Crystal record: Pb2Sb2O7 (Imma)

This crystal was derived from Sr2Sb2O7 (Imma) by replacing Sr by Pb.

Structure relaxed by HSE06 in our DFT code. Relaxed separately: r2SCAN (our DFT code), the machine-learned potential MACE-MPA-0 and r2SCAN+rVV10 (our DFT code).

Computing times, on virtual CPUs of a shared AMD EPYC server
Method | k-points | One run
HSE06 (our DFT code) | 3×3×3 | 73 s on 2 CPUs
r2SCAN (our DFT code) | 4×4×4 | 74 s on 1 CPU
r2SCAN+rVV10 (our DFT code) | 4×4×4 | 39 s on 1 CPU
TM (VASP) | 4×4×4 | not given
DD-RSH-CAM (our DFT code) | 2×2×2 | 1.8 min on 1 CPU
G0W0@r2SCAN (VASP) | 2×2×2 | not given
evGW0@r2SCAN (VASP) | 2×2×2 | not given
MACE-MPA-0 | n/a | under 1 s on 1 CPU
One run is the wall time to compute the 22-atom cell from scratch, at fixed geometry with those k-points, plus any analysis of its bands, orbitals and charges, which differs between methods. One run of DD-RSH-CAM (our DFT code) leaves out the run for its permittivity. Semilocal runs correct the energies, forces and stresses of HSE06 (our DFT code) for a coarse k-mesh, and a single run's time leaves them out.

Spin-orbit coupling is left out of the properties listed below, though the crystal holds Pb and Sb.

data_Pb2Sb2O7
_symmetry_space_group_name_H-M 'Imma'
_symmetry_Int_Tables_number 74
_cell_length_a 7.488
_cell_length_b 10.442
_cell_length_c 7.837
_cell_angle_alpha 90
_cell_angle_beta 90
_cell_angle_gamma 90
loop_
_atom_site_label
_atom_site_fract_x
_atom_site_fract_y
_atom_site_fract_z
O1 0 0.25 0.159
O2 0 0.09 0.7148
O3 0.3004 0.1188 0.0735
Pb1 0 0 0
Pb2 0.25 0.25 0.75
Sb1 0 0 0.5
Sb2 0.25 0.25 0.25

Sb has 6 O at 1.93 to 2.03 Å; Pb has 8 O at 2.42 to 2.91 Å.

Property | HSE06 | r2SCAN | MACE-MPA-0 | r2SCAN+rVV10
Band gap (eV) | 3.14 | 2.32 | n/a | 2.33
Formation energy (eV/atom) | −1.315 | −1.503 | −1.532 | −1.567
Volume per atom (Å³) | 13.93 | 13.99 | 14.49 | 13.86
Bulk modulus (GPa) | n/a | n/a | 134 | n/a
Harmonic-mean electron mass (m_e) | n/a | 0.745 | n/a | 0.737
Harmonic-mean hole mass (m_e) | n/a | 1.61 | n/a | 1.62

In HSE06 the gap is indirect. The self-consistent evGW0@r2SCAN in the program VASP gives a band gap of 3.28 eV. The hybrid DD-RSH-CAM in our DFT code disagrees on the band gap, giving 3.94 eV.

At 0 K, HSE06 finds it unstable, with imaginary vibration at the zone centre (down to 46i cm⁻¹).